Relaxed structures: NiIrCo

Shear strain was applied to NiIrCo between [0001] and [11-20]. The strain is the decrease of the right angle between them, in hundredths of a radian. Only the atoms relaxed in the strained cells.

NiIrCo (P3m1), +1.5% shear strain between [0001] and [11-20], spin-polarized, relaxed in PBEsol (VASP) (doubtful):
6
Lattice="0.0097 1.3006 -2.2526 0.0097 1.3006 2.2526 12.2217 0.0918 0" pbc="T T T"
Ir 2.032 1.313 -0.751
Ir 8.143 1.359 -0.751
Co 6.063 0.052 0
Co 12.174 0.098 0
Ni 4.146 1.328 0.751
Ni 10.257 1.374 0.751

NiIrCo (P3m1), +3% shear strain between [0001] and [11-20], spin-polarized, relaxed in PBEsol (VASP) (doubtful):
6
Lattice="0.0195 1.3006 -2.2526 0.0195 1.3006 2.2526 12.2217 0.1836 0" pbc="T T T"
Ir 2.041 1.325 -0.75
Ir 8.152 1.417 -0.75
Co 6.063 0.104 -0.001
Co 12.174 0.195 -0.001
Ni 4.156 1.356 0.751
Ni 10.267 1.448 0.751

NiIrCo (P3m1), +4.5% shear strain between [0001] and [11-20], spin-polarized, relaxed in PBEsol (VASP) (doubtful):
6
Lattice="0.0292 1.3006 -2.2526 0.0292 1.3006 2.2526 12.2217 0.2754 0" pbc="T T T"
Ir 2.051 1.337 -0.75
Ir 8.162 1.475 -0.75
Co 6.064 0.156 -0.003
Co 12.175 0.294 -0.003
Ni 4.165 1.383 0.752
Ni 10.276 1.521 0.752
